CePdSn (F-43m)

CePdSn was modelled from ThNiSn (F-43m) by replacing Ni by Pd, then replacing Th by Ce.

The geometry is from r2SCAN (our DFT code, 500 eV cutoff) under symmetry constraints. Single-point runs followed with the hybrid HSE06 (our DFT code). Values from PBEsol (VASP) and the machine-learned potential MACE-MPA-0 follow a separate relaxation.

Computing times, on virtual CPUs of a shared Intel Xeon (Granite Rapids) server
Method | k-points | One run
r2SCAN (our DFT code) | 10×10×10 | 56 s on 1 CPU
r2SCAN (VASP) | 10×10×10 | not given
PBEsol (VASP) | 10×10×10 | not given
r2SCAN+rVV10 (VASP) | 10×10×10 | not given
HSE06 (our DFT code) | 6×6×6 | 69 s on 2 CPUs
MACE-MPA-0 | n/a | under 1 s on 1 CPU
One run is the wall time to compute the 3-atom cell from scratch, at fixed geometry with those k-points, plus any analysis of its bands, orbitals and charges, which differs between methods.

data_CePdSn
_symmetry_space_group_name_H-M 'F-43m'
_symmetry_Int_Tables_number 216
_cell_length_a 6.689
_cell_length_b 6.689
_cell_length_c 6.689
_cell_angle_alpha 90
_cell_angle_beta 90
_cell_angle_gamma 90
loop_
_atom_site_label
_atom_site_fract_x
_atom_site_fract_y
_atom_site_fract_z
Pd1 0 0 0
Sn1 0.25 0.25 0.75
Ce1 0.25 0.25 0.25

At 0 K, r2SCAN finds no imaginary vibration at the zone centre.

Property | Method and value
Band gap (eV) | r2SCAN gives 0.24, HSE06 gives 0.65, PBEsol gives 0.19
Formation energy (eV/atom) | r2SCAN gives −0.841, PBEsol gives −0.768, MACE-MPA-0 gives −0.815
Volume per atom (Å³) | r2SCAN gives 24.94, PBEsol gives 24.21, MACE-MPA-0 gives 25.87
Bulk modulus (GPa) | PBEsol gives 95, MACE-MPA-0 gives 77
Shear modulus (GPa) | PBEsol gives 35, MACE-MPA-0 gives 32
Debye temperature from elasticity (K) | PBEsol gives 236, MACE-MPA-0 gives 227
Highest TO phonon at Γ (cm⁻¹) | r2SCAN gives 142, PBEsol gives 145, MACE-MPA-0 gives 132

The r2SCAN gap is so narrow that the bands may be crossed or inverted.